Relaxed structures: Li3PrSb2

One point defect at a time was put into Li3PrSb2: Li vacancy (12-fold site); Li-on-Sb antisite; Sb-on-Pr antisite. The perfect cell has 36 atoms. Its lattice was held, and the atoms relaxed.

Li3PrSb2 (P-3m1), spin-polarized, relaxed in PBEsol:
{"group": "P-3m1", "cell": {"a": 4.546, "c": 7.238}, "sites": [["Li", "1a", 0, 0, 0], ["Li", "2d", "1/3", "2/3", 0.1465], ["Pr", "1b", 0, 0, 0.5], ["Sb", "2d", "1/3", "2/3", 0.7528]]}

A neutral Li vacancy (12-fold site) in Li3PrSb2 (P-3m1), 36-atom cell, spin-polarized, relaxed in PBEsol:
{"group": "P-31m", "cell": {"a": 7.875, "c": 14.476}, "sites": [["Li", "1b", 0, 0, 0.5], ["Li", "2c", "1/3", "2/3", 0], ["Li", "2d", "1/3", "2/3", 0.5], ["Li", "6k", 0, 0.3145, 0.0687], ["Li", "6k", 0, 0.3335, 0.5732], ["Pr", "2e", 0, 0, 0.2471], ["Pr", "4h", "1/3", "2/3", 0.25], ["Sb", "6k", 0, 0.3326, 0.3762], ["Sb", "6k", 0, 0.345, 0.8735]]}
